Crystal record: FeCoPt3Ni3 (P-4m2)

FeCoPt3Ni3 was modelled from MnCoPt3Ni3 (P-4m2; itself made from Ni3Fe by substitution) by replacing Mn by Fe.

How was it computed?
Quantum ESPRESSO relaxed the cell in PBEsol, with GBRV 1.5 ultrasoft PBEsol pseudopotentials, cutoffs of 45 Ry for the orbitals and 360 Ry for the density, and Gaussian smearing of 0.1 eV. That geometry also served for r2SCAN (VASP). A copy was also relaxed with the machine-learned potential SevenNet-l3i5 and LDA (VASP).

Computing times, on virtual CPUs of a shared server
Method | k-points | One run
PBEsol (Quantum ESPRESSO) | 10×10×5 | 6 min on 8 CPUs
LDA (VASP) | 10×10×5 | not given
r2SCAN (VASP) | 10×10×5 | not given
SevenNet-l3i5 | n/a | under 1 s on 1 CPU
One run is the wall time to compute the 8-atom cell from scratch, at fixed geometry with those k-points, plus any analysis of its bands, orbitals and charges, which differs between methods.

The density of states is a broadened average over interpolated bands, and can be 20% or more from the value at the Fermi level itself. The spins were started parallel, and another order may lie lower.

What does the calculation predict?
Property | Method and value
Formation energy (eV/atom) | PBEsol gives −0.103, SevenNet-l3i5 gives −0.114, LDA gives −0.065
Spin moment per atom (μB) | PBEsol gives 1.04, r2SCAN gives 1.08, LDA gives 0.97
Volume per atom (Å³) | PBEsol gives 12.45, SevenNet-l3i5 gives 12.69, LDA gives 12.15
Bulk modulus (GPa) | SevenNet-l3i5 gives 264
Density of states at E_F (states/eV per atom) | PBEsol gives 1.21, r2SCAN gives 0.70, LDA gives 1.38

It has no band gap in PBEsol, and the states at the Fermi level are mainly Ni d and Co d.

What is known of its stability?
At 0 K, SevenNet-l3i5 finds no imaginary vibration in a supercell of 32 atoms.

Where are the atoms?
The crystal is tetragonal (P-4m2). Its primitive cell in POSCAR format:
FeCoPt3Ni3
1.0
3.6675 0 0
0 3.6675 0
0 0 7.4027
Fe Co Ni Pt
1 1 3 3
Direct
0 0 0
0 0 0.5
0.5 0 0.2579
0.5 0.5 0.5
0 0.5 0.7421
0.5 0.5 0
0 0.5 0.2634
0.5 0 0.7366